Relaxed structures: Pd15AuIn8

A second Au atom was put on Pd sites at different distances from the first, in Au-doped Pd2In. All runs used one cell of 24 atoms, in which the atoms and the lattice relaxed.

Pd15AuIn8 (Cm), relaxed in r2SCAN:
{"group": "Cm", "cell": {"a": 11.312, "b": 8.496, "c": 9.992, "beta": 123.72}, "sites": [["Au", "2a", 0.4708, 0, 0.264], ["In", "2a", 0.087, 0, 0.6002], ["In", "2a", 0.0909, 0.5, 0.6058], ["In", "2a", 0.4841, 0, 0.8992], ["In", "2a", 0.4853, 0.5, 0.8992], ["In", "4b", 0.1687, 0.2453, 0.4022], ["In", "4b", 0.2576, 0.2543, 0.0969], ["Pd", "2a", 0.2036, 0, 0.2269], ["Pd", "2a", 0.2038, 0.5, 0.2318], ["Pd", "2a", 0.2572, 0, 0.9273], ["Pd", "2a", 0.2613, 0.5, 0.9292], ["Pd", "2a", 0.3338, 0.5, 0.5727], ["Pd", "2a", 0.3371, 0, 0.5743], ["Pd", "2a", 0.4742, 0.5, 0.2701], ["Pd", "4b", 0.0449, 0.2501, 0.77], ["Pd", "4b", 0.2752, 0.2492, 0.7299], ["Pd", "4b", 0.4209, 0.2485, 0.4275], ["Pd", "4b", 0.488, 0.2506, 0.0731]]}

Pd15AuIn8 (Cm), relaxed in PBEsol:
{"group": "Cm", "cell": {"a": 11.238, "b": 8.404, "c": 9.949, "beta": 123.73}, "sites": [["Au", "2a", 0.4683, 0, 0.2626], ["In", "2a", 0.0884, 0, 0.5994], ["In", "2a", 0.0922, 0.5, 0.6045], ["In", "2a", 0.4863, 0, 0.9002], ["In", "2a", 0.4875, 0.5, 0.9], ["In", "4b", 0.1672, 0.2454, 0.4031], ["In", "4b", 0.2556, 0.2543, 0.0961], ["Pd", "2a", 0.2027, 0, 0.2289], ["Pd", "2a", 0.2031, 0.5, 0.2339], ["Pd", "2a", 0.2582, 0, 0.9264], ["Pd", "2a", 0.262, 0.5, 0.9279], ["Pd", "2a", 0.3356, 0.5, 0.5737], ["Pd", "2a", 0.3388, 0, 0.5752], ["Pd", "2a", 0.4713, 0.5, 0.2681], ["Pd", "4b", 0.0459, 0.25, 0.7678], ["Pd", "4b", 0.2782, 0.2492, 0.7321], ["Pd", "4b", 0.4188, 0.2486, 0.4263], ["Pd", "4b", 0.4871, 0.2506, 0.0742]]}

Pd7AuIn4 (Cm), close pair, relaxed in r2SCAN:
{"group": "Cm", "cell": {"a": 11.332, "b": 8.504, "c": 10.085, "beta": 124.07}, "sites": [["Au", "2a", 0.2074, 0.5, 0.2389], ["Au", "2a", 0.4698, 0, 0.2666], ["In", "2a", 0.0853, 0, 0.601], ["In", "2a", 0.0908, 0.5, 0.6063], ["In", "2a", 0.4825, 0, 0.8938], ["In", "2a", 0.4859, 0.5, 0.8996], ["In", "4b", 0.1662, 0.241, 0.4056], ["In", "4b", 0.2597, 0.2504, 0.0934], ["Pd", "2a", 0.2013, 0, 0.2261], ["Pd", "2a", 0.2596, 0, 0.9254], ["Pd", "2a", 0.2622, 0.5, 0.9282], ["Pd", "2a", 0.3319, 0.5, 0.5739], ["Pd", "2a", 0.3377, 0, 0.5733], ["Pd", "2a", 0.4713, 0.5, 0.2687], ["Pd", "4b", 0.0456, 0.2494, 0.7694], ["Pd", "4b", 0.2761, 0.249, 0.7303], ["Pd", "4b", 0.418, 0.248, 0.4263], ["Pd", "4b", 0.4915, 0.2484, 0.0741]]}

Pd7AuIn4 (Cm), close pair, relaxed in PBEsol:
{"group": "Cm", "cell": {"a": 11.247, "b": 8.422, "c": 10.028, "beta": 124.01}, "sites": [["Au", "2a", 0.2065, 0.5, 0.2401], ["Au", "2a", 0.4679, 0, 0.2653], ["In", "2a", 0.0866, 0, 0.6001], ["In", "2a", 0.0919, 0.5, 0.6051], ["In", "2a", 0.4851, 0, 0.8952], ["In", "2a", 0.488, 0.5, 0.9003], ["In", "4b", 0.1649, 0.2412, 0.4064], ["In", "4b", 0.2576, 0.2504, 0.0927], ["Pd", "2a", 0.2008, 0, 0.2282], ["Pd", "2a", 0.2604, 0, 0.9247], ["Pd", "2a", 0.2626, 0.5, 0.9271], ["Pd", "2a", 0.3333, 0.5, 0.5746], ["Pd", "2a", 0.339, 0, 0.5743], ["Pd", "2a", 0.4688, 0.5, 0.2666], ["Pd", "4b", 0.0462, 0.2493, 0.7673], ["Pd", "4b", 0.279, 0.2491, 0.7325], ["Pd", "4b", 0.4161, 0.2481, 0.4252], ["Pd", "4b", 0.4908, 0.2485, 0.0751]]}

Pd7AuIn4 (Cm), middle pair, relaxed in r2SCAN:
{"group": "Cm", "cell": {"a": 11.377, "b": 8.463, "c": 10.023, "beta": 123.46}, "sites": [["Au", "2a", 0.3416, 0.5, 0.5737], ["Au", "2a", 0.4669, 0, 0.2646], ["In", "2a", 0.0864, 0.5, 0.6067], ["In", "2a", 0.0977, 0, 0.6022], ["In", "2a", 0.4835, 0, 0.8971], ["In", "2a", 0.4896, 0.5, 0.9068], ["In", "4b", 0.1641, 0.2431, 0.3971], ["In", "4b", 0.2576, 0.2552, 0.0983], ["Pd", "2a", 0.1991, 0.5, 0.2309], ["Pd", "2a", 0.2019, 0, 0.2277], ["Pd", "2a", 0.259, 0, 0.9276], ["Pd", "2a", 0.2622, 0.5, 0.9286], ["Pd", "2a", 0.3355, 0, 0.5735], ["Pd", "2a", 0.4698, 0.5, 0.2683], ["Pd", "4b", 0.0493, 0.2489, 0.7734], ["Pd", "4b", 0.2766, 0.2543, 0.7268], ["Pd", "4b", 0.4204, 0.2505, 0.4291], ["Pd", "4b", 0.4854, 0.2485, 0.0716]]}

Pd7AuIn4 (Cm), middle pair, relaxed in PBEsol:
{"group": "Cm", "cell": {"a": 11.292, "b": 8.381, "c": 9.958, "beta": 123.31}, "sites": [["Au", "2a", 0.3422, 0.5, 0.5743], ["Au", "2a", 0.4649, 0, 0.2634], ["In", "2a", 0.0881, 0.5, 0.6052], ["In", "2a", 0.0981, 0, 0.6013], ["In", "2a", 0.4858, 0, 0.8981], ["In", "2a", 0.4916, 0.5, 0.9073], ["In", "4b", 0.1626, 0.243, 0.3982], ["In", "4b", 0.2557, 0.2551, 0.0974], ["Pd", "2a", 0.1986, 0.5, 0.2328], ["Pd", "2a", 0.2012, 0, 0.2295], ["Pd", "2a", 0.2599, 0, 0.9268], ["Pd", "2a", 0.2626, 0.5, 0.9273], ["Pd", "2a", 0.3375, 0, 0.5744], ["Pd", "2a", 0.467, 0.5, 0.2663], ["Pd", "4b", 0.05, 0.2488, 0.7711], ["Pd", "4b", 0.2797, 0.2537, 0.7294], ["Pd", "4b", 0.4183, 0.2505, 0.4279], ["Pd", "4b", 0.4848, 0.2487, 0.0726]]}

Pd7AuIn4 (Cm), far pair, relaxed in r2SCAN:
{"group": "Cm", "cell": {"a": 11.378, "b": 8.46, "c": 10.025, "beta": 123.45}, "sites": [["Au", "2a", 0.3448, 0, 0.5753], ["Au", "2a", 0.4656, 0, 0.2614], ["In", "2a", 0.0828, 0, 0.601], ["In", "2a", 0.1017, 0.5, 0.6075], ["In", "2a", 0.4855, 0.5, 0.8972], ["In", "2a", 0.4878, 0, 0.9068], ["In", "4b", 0.1638, 0.2471, 0.3975], ["In", "4b", 0.2575, 0.2549, 0.0981], ["Pd", "2a", 0.199, 0, 0.2254], ["Pd", "2a", 0.2014, 0.5, 0.2329], ["Pd", "2a", 0.2576, 0, 0.927], ["Pd", "2a", 0.2637, 0.5, 0.9291], ["Pd", "2a", 0.3328, 0.5, 0.5719], ["Pd", "2a", 0.4703, 0.5, 0.2711], ["Pd", "4b", 0.0496, 0.2518, 0.7733], ["Pd", "4b", 0.277, 0.2441, 0.7271], ["Pd", "4b", 0.4201, 0.2465, 0.4288], ["Pd", "4b", 0.4855, 0.2526, 0.0719]]}

Pd7AuIn4 (Cm), far pair, relaxed in PBEsol:
{"group": "Cm", "cell": {"a": 11.293, "b": 8.379, "c": 9.961, "beta": 123.32}, "sites": [["Au", "2a", 0.3454, 0, 0.5758], ["Au", "2a", 0.4635, 0, 0.2603], ["In", "2a", 0.0847, 0, 0.6002], ["In", "2a", 0.1019, 0.5, 0.6061], ["In", "2a", 0.4876, 0.5, 0.8981], ["In", "2a", 0.49, 0, 0.9074], ["In", "4b", 0.1624, 0.2474, 0.3986], ["In", "4b", 0.2555, 0.2548, 0.0972], ["Pd", "2a", 0.1984, 0, 0.2274], ["Pd", "2a", 0.2009, 0.5, 0.2348], ["Pd", "2a", 0.2585, 0, 0.9262], ["Pd", "2a", 0.264, 0.5, 0.9278], ["Pd", "2a", 0.3349, 0.5, 0.573], ["Pd", "2a", 0.4678, 0.5, 0.2691], ["Pd", "4b", 0.0503, 0.2517, 0.771], ["Pd", "4b", 0.28, 0.2446, 0.7296], ["Pd", "4b", 0.418, 0.2469, 0.4276], ["Pd", "4b", 0.4849, 0.2525, 0.0729]]}
